Relaxed structures: Mg2BVO6

A uniaxial stress strained Mg2BVO6 along [11-20]. Positive strain is tensile. Indices refer to the conventional cell of the ordered crystal (R3). The atoms and the rest of the lattice relaxed, so that the only stress is the imposed one.

Mg2BVO6 (R3), -1.5% uniaxial strain along [11-20], relaxed in PBEsol (Quantum ESPRESSO):
10
Lattice="2.3877 -1.3977 4.765 0.0184 2.7902 4.7545 -2.3505 -1.3975 4.7468" pbc="T T T"
B 0.001 0 1.308
Mg 0.017 -0.01 5.061
O -0.96 -1.558 6.018
O 1.832 -0.111 6.021
O -0.805 1.651 6.014
O 0.841 -1.521 8.395
O -1.655 0.052 8.377
O 0.905 1.47 8.386
Mg 0.041 0.001 9.393
V 0.062 0 12.359

Mg2BVO6 (R3), -3% uniaxial strain along [11-20], relaxed in PBEsol (Quantum ESPRESSO):
10
Lattice="2.3693 -1.4067 4.7874 0.0362 2.8047 4.7674 -2.2967 -1.4066 4.7523" pbc="T T T"
B 0.002 0.001 1.314
Mg 0.032 -0.019 5.073
O -0.91 -1.57 6.038
O 1.821 -0.12 6.041
O -0.773 1.657 6.029
O 0.863 -1.53 8.424
O -1.597 0.055 8.392
O 0.907 1.479 8.407
Mg 0.08 0.003 9.423
V 0.119 0.001 12.393

Mg2BVO6 (R3), -4.5% uniaxial strain along [11-20], relaxed in PBEsol (Quantum ESPRESSO):
10
Lattice="2.3509 -1.4171 4.8113 0.0535 2.82 4.7817 -2.243 -1.4166 4.7602" pbc="T T T"
B 0.005 0.001 1.321
Mg 0.046 -0.029 5.087
O -0.74 1.662 6.045
O -0.859 -1.583 6.062
O 1.813 -0.131 6.064
O -1.542 0.058 8.412
O 0.907 1.488 8.431
O 0.883 -1.54 8.456
Mg 0.119 0.005 9.456
V 0.175 0.001 12.433

Mg2BVO6 (R3), -4.5% uniaxial strain along [11-20], other dimensions held, relaxed in PBEsol (Quantum ESPRESSO):
10
Lattice="2.297 -1.3886 4.744 0 2.7773 4.744 -2.297 -1.3886 4.744" pbc="T T T"
B 0 0.002 1.32
Mg -0.006 -0.013 5.037
O -0.918 -1.546 6.022
O 1.75 -0.105 6.003
O -0.798 1.632 6.012
O 0.808 1.472 8.346
O 0.786 -1.499 8.369
O -1.646 0.041 8.362
Mg 0.012 0.01 9.373
V 0.01 0.006 12.315
